Relaxed structures: Cu2MnSnS4

In Cu2MnSnS4, one Cu atom in 8 was replaced by Ni or Cd. All runs used one cell of 32 atoms, in which the atoms and the lattice relaxed.

Ni substituting for Cu in Cu2MnSnS4 (I-42m), 1 in 8, spin-polarized, relaxed in PBEsol:
{"group": "I-4", "cell": {"a": 7.639, "c": 21.259}, "sites": [["Cu", "2a", 0, 0, 0], ["Cu", "2b", 0, 0, 0.5], ["Cu", "2c", 0, 0.5, 0.25], ["Cu", "4e", 0, 0, 0.2512], ["Cu", "4f", 0, 0.5, 0.0006], ["Mn", "8g", 0.2468, 0.7483, 0.6258], ["Ni", "2d", 0, 0.5, 0.75], ["S", "8g", 0.0103, 0.2505, 0.9427], ["S", "8g", 0.0115, 0.7506, 0.1928], ["S", "8g", 0.013, 0.7435, 0.6954], ["S", "8g", 0.0131, 0.2492, 0.4421], ["Sn", "8g", 0.2481, 0.2495, 0.6257]]}

Cd substituting for Cu in Cu2MnSnS4 (I-42m), 1 in 8, spin-polarized, relaxed in PBEsol:
{"group": "I-4", "cell": {"a": 7.731, "c": 21.511}, "sites": [["Cd", "2d", 0, 0.5, 0.75], ["Cu", "2a", 0, 0, 0], ["Cu", "2b", 0, 0, 0.5], ["Cu", "2c", 0, 0.5, 0.25], ["Cu", "4e", 0, 0, 0.2461], ["Cu", "4f", 0, 0.5, 0.5019], ["Mn", "8g", 0.2431, 0.7484, 0.1226], ["S", "8g", 0.0105, 0.771, 0.6866], ["S", "8g", 0.0108, 0.748, 0.1927], ["S", "8g", 0.0109, 0.2489, 0.943], ["S", "8g", 0.0115, 0.252, 0.445], ["Sn", "8g", 0.2423, 0.2528, 0.1219]]}
